Relaxed structures: Cs3Sb

A uniaxial stress strained Cs3Sb along [110]. Positive strain is tensile. The atoms and the rest of the lattice relaxed, so that the only stress is the imposed one.

Cs3Sb (Fm-3m), unstable to distortion according to a learned potential, relaxed in PBEsol (VASP):
{"group": "Fm-3m", "cell": {"a": 9.044}, "sites": [["Cs", "4b", 0, 0, 0.5], ["Cs", "8c", 0.25, 0.25, 0.25], ["Sb", "4a", 0, 0, 0]]}

Cs3Sb (Fm-3m), -2.4% uniaxial strain along [110], relaxed in PBEsol (VASP):
{"group": "Immm", "cell": {"a": 6.242, "b": 6.319, "c": 9.306}, "sites": [["Cs", "2c", 0, 0, 0.5], ["Cs", "4j", 0, 0.5, 0.2504], ["Sb", "2a", 0, 0, 0]]}

Cs3Sb (Fm-3m), -1.2% uniaxial strain along [110], relaxed in PBEsol (VASP):
{"group": "Immm", "cell": {"a": 6.318, "b": 6.358, "c": 9.17}, "sites": [["Cs", "2c", 0, 0, 0.5], ["Cs", "4j", 0, 0.5, 0.2502], ["Sb", "2a", 0, 0, 0]]}

Cs3Sb (Fm-3m), +1.2% uniaxial strain along [110], relaxed in PBEsol (VASP):
{"group": "Immm", "cell": {"a": 6.43, "b": 6.472, "c": 8.926}, "sites": [["Cs", "2c", 0, 0, 0.5], ["Cs", "4j", 0, 0.5, 0.2502], ["Sb", "2a", 0, 0, 0]]}

Cs3Sb (Fm-3m), +2.4% uniaxial strain along [110], relaxed in PBEsol (VASP):
{"group": "Immm", "cell": {"a": 6.462, "b": 6.549, "c": 8.82}, "sites": [["Cs", "2c", 0, 0, 0.5], ["Cs", "4j", 0, 0.5, 0.2503], ["Sb", "2a", 0, 0, 0]]}

Cs3Sb (Fm-3m), +2.4% uniaxial strain along [110], other dimensions held, relaxed in PBEsol (VASP):
{"group": "Immm", "cell": {"a": 6.395, "b": 6.549, "c": 9.044}, "sites": [["Cs", "2c", 0, 0, 0.5], ["Cs", "4j", 0, 0.5, 0.2508], ["Sb", "2a", 0, 0, 0]]}
